Relaxed structures: AuNiPdSn

Superlattices of AuNiPdSn and AgNiPdSn were built with (0001) interfaces. Each has n planes of Au and then n of Ag, and n was varied. Each stands free: its atoms and lattice relaxed, so the two kinds of layer share one in-plane lattice. The two pure crystals are given unstrained, in the same structure.

AgAuNi2Pd2Sn2 (P3m1), 2 + 2 superlattice, relaxed in PBEsol (VASP):
{"group": "P3m1", "cell": {"a": 3.99, "c": 20.643}, "sites": [["Ag", "1a", 0, 0, 0.1221], ["Ag", "1a", 0, 0, 0.3734], ["Au", "1a", 0, 0, 0.6236], ["Au", "1a", 0, 0, 0.8722], ["Ni", "1a", 0, 0, 0.2495], ["Ni", "1a", 0, 0, 0.5006], ["Ni", "1a", 0, 0, 0.7495], ["Ni", "1a", 0, 0, 0.9983], ["Pd", "1c", "2/3", "1/3", 0.0462], ["Pd", "1c", "2/3", "1/3", 0.2975], ["Pd", "1c", "2/3", "1/3", 0.5496], ["Pd", "1c", "2/3", "1/3", 0.7983], ["Sn", "1b", "1/3", "2/3", 0.2059], ["Sn", "1b", "1/3", "2/3", 0.4574], ["Sn", "1b", "1/3", "2/3", 0.7037], ["Sn", "1b", "1/3", "2/3", 0.9523]]}
